Relaxed structures: Hf6InN

Films of Hf6InN with (11-20) faces were cut to different thicknesses. Each has the bulk's composition, and bare surfaces. Indices refer to the conventional cell of the ordered crystal (R-3). The in-plane lattice was held at the bulk's, and all atoms relaxed.

Hf6InN (R-3), relaxed in PBEsol:
{"group": "R-3", "cell": {"a": 8.379, "c": 7.556}, "sites": [["Hf", "18f", 0.0672, 0.8207, 0.6614], ["In", "3a", 0, 0, 0], ["N", "3b", 0, 0, 0.5]]}

The (11-20) surface of Hf6InN (R-3), 4.2 Å film, relaxed in r2SCAN:
8
Lattice="5.5043 -0.0121 0 -1.9978 6.7473 0 0 0 16.5676" pbc="T T F"
Hf 3.638 0.936 6.664
Hf -1.077 6.324 7.188
Hf 1.705 4.854 7.622
N 2.752 -0.006 8.284
In -0.999 3.374 8.284
Hf 1.802 1.882 8.946
Hf 4.584 0.412 9.379
Hf -0.131 5.799 9.904

The (11-20) surface of Hf6InN (R-3), 4.2 Å film, relaxed in PBEsol:
8
Lattice="5.4543 0 0 -1.9648 6.7023 0 0 0 16.5676" pbc="T T F"
Hf 3.611 0.94 6.675
Hf -1.063 6.278 7.203
Hf 1.696 4.817 7.637
N 2.727 0 8.284
In -0.982 3.351 8.284
Hf 1.794 1.886 8.93
Hf 4.553 0.424 9.365
Hf -0.121 5.762 9.893

The (11-20) surface of Hf6InN (R-3), 8.4 Å film, relaxed in r2SCAN:
16
Lattice="5.5043 -0.0121 0 -1.9978 6.7473 0 0 0 20.7573" pbc="T T F"
Hf 3.674 0.866 6.675
Hf -1.037 6.252 7.198
Hf 1.759 4.873 7.731
In -1 3.378 8.201
N 2.755 0.005 8.32
Hf 1.736 1.937 8.825
Hf 4.568 0.475 9.54
Hf -0.161 5.822 10.112
Hf 2.669 4.287 10.645
Hf -0.063 2.886 11.217
Hf 2.77 1.424 11.932
N 1.75 3.357 12.437
In -1.996 6.743 12.557
Hf 0.749 5.236 13.026
Hf 3.545 3.857 13.56
Hf 0.831 2.495 14.083

The (11-20) surface of Hf6InN (R-3), 8.4 Å film, relaxed in PBEsol:
16
Lattice="5.4543 0 0 -1.9648 6.7023 0 0 0 20.7573" pbc="T T F"
Hf 3.619 0.877 6.71
Hf -1.032 6.22 7.237
Hf 1.745 4.845 7.753
In -0.983 3.357 8.21
N 2.723 0.009 8.357
Hf 1.717 1.94 8.835
Hf 4.528 0.489 9.544
Hf -0.149 5.782 10.12
Hf 2.656 4.271 10.637
Hf -0.056 2.862 11.213
Hf 2.754 1.411 11.922
N 1.749 3.343 12.401
In 3.49 6.697 12.547
Hf 0.762 5.208 13.004
Hf 3.539 3.833 13.521
Hf 0.852 2.474 14.047

The (11-20) surface of Hf6InN (R-3), 12.6 Å film, relaxed in r2SCAN:
24
Lattice="5.5043 -0.0121 0 -1.9978 6.7473 0 0 0 24.947" pbc="T T F"
Hf 3.666 0.859 6.674
Hf -1.064 6.246 7.175
Hf 1.737 4.869 7.725
In 4.47 3.367 8.187
N 2.74 0.01 8.317
Hf 1.665 1.938 8.763
Hf 4.533 0.488 9.554
Hf -0.225 5.835 10.077
Hf 2.687 4.246 10.644
Hf -0.004 2.893 11.189
Hf 2.762 1.443 11.98
In 0 0 12.473
N 1.753 3.368 12.473
Hf 0.744 5.292 12.967
Hf 3.511 3.842 13.758
Hf 0.819 2.489 14.303
Hf 3.732 0.9 14.87
Hf -1.026 6.247 15.393
Hf 1.842 4.797 16.184
N 0.767 6.726 16.63
In -0.964 3.368 16.76
Hf 1.769 1.866 17.222
Hf 4.571 0.489 17.772
Hf -0.16 5.876 18.273

The (11-20) surface of Hf6InN (R-3), 12.6 Å film, relaxed in PBEsol:
24
Lattice="5.4543 0 0 -1.9648 6.7023 0 0 0 24.947" pbc="T T F"
Hf 3.614 0.872 6.726
Hf -1.06 6.216 7.237
Hf 1.719 4.843 7.76
In 4.434 3.357 8.227
N 2.707 0.015 8.366
Hf 1.664 1.939 8.814
Hf 4.503 0.494 9.57
Hf -0.199 5.787 10.106
Hf 2.652 4.246 10.66
Hf -0.011 2.872 11.221
Hf 2.732 1.439 11.962
In 0 0 12.473
N 1.745 3.351 12.473
Hf 0.758 5.263 12.985
Hf 3.5 3.83 13.726
Hf 0.838 2.456 14.287
Hf 3.688 0.916 14.841
Hf -1.014 6.208 15.377
Hf 1.826 4.763 16.133
N 0.782 6.688 16.581
In -0.945 3.345 16.72
Hf 1.77 1.859 17.187
Hf 4.55 0.486 17.71
Hf -0.125 5.83 18.221
